Computed properties of NbTiAlC (P3m1)

This crystal was built from NbVAlC (P-3m1) by replacing V by Ti, then rearranging the Ti and Nb atoms into a pattern of space group P3m1.

Quantum ESPRESSO relaxed the cell in PBEsol, with GBRV 1.5 ultrasoft PBEsol pseudopotentials, cutoffs of 40 Ry for the orbitals and 320 Ry for the density, and Gaussian smearing of 0.1 eV. A copy was also relaxed with the machine-learned potential PET-OMAD-S.

Computing times, on virtual CPUs of a shared server
Method | k-points | One run
PBEsol (Quantum ESPRESSO) | 13×13×1 | 2.7 min on 6 CPUs
LAK (VASP) | 13×13×1 | not given
PET-OMAD-S | n/a | under 1 s on 1 CPU
One run is the wall time to compute the 16-atom cell from scratch, at fixed geometry with those k-points, plus any analysis of its bands, orbitals and charges, which differs between methods.

The density of states is a broadened average over interpolated bands, and can be 20% or more from the value at the Fermi level itself. The formation energy's elemental references include diamond-cubic C.

The crystal is trigonal, P3m1 (No. 156), with a = 3.054 Å, c = 27.593 Å. Its sites are C 1a (0, 0, 0.2504), 1a (0, 0, 0.7503), 1a (0, 0, 0.9995), 1a (0, 0, 0.4958); Al 1c (2/3, 1/3, 0.3732), 1c (2/3, 1/3, 0.8770), 1b (1/3, 2/3, 0.1277), 1b (1/3, 2/3, 0.6237); Ti 1b (1/3, 2/3, 0.4552), 1b (1/3, 2/3, 0.9587), 1c (2/3, 1/3, 0.2090), 1b (1/3, 2/3, 0.2915); Nb 1c (2/3, 1/3, 0.0454), 1c (2/3, 1/3, 0.5421), 1c (2/3, 1/3, 0.7050), 1b (1/3, 2/3, 0.7956).

At 0 K, PET-OMAD-S finds no imaginary vibration in a supercell of 64 atoms. In PBEsol another ordering, of space group P-6m2, lies 14 meV/atom lower.

Property | Method and value
Formation energy (eV/atom) | PBEsol gives −0.692, PET-OMAD-S gives −0.680
Volume per atom (Å³) | PBEsol gives 13.93, PET-OMAD-S gives 13.94
Bulk modulus (GPa) | PET-OMAD-S gives 146
Density of states within 0.4 eV of E_F (states/eV per atom) | PBEsol gives 0.36

It has no band gap in PBEsol, and the states at the Fermi level are mainly Ti d and Nb d.

A sample of this composition has been made, with a cell that fits P63/mmc (Salama et al., 2002).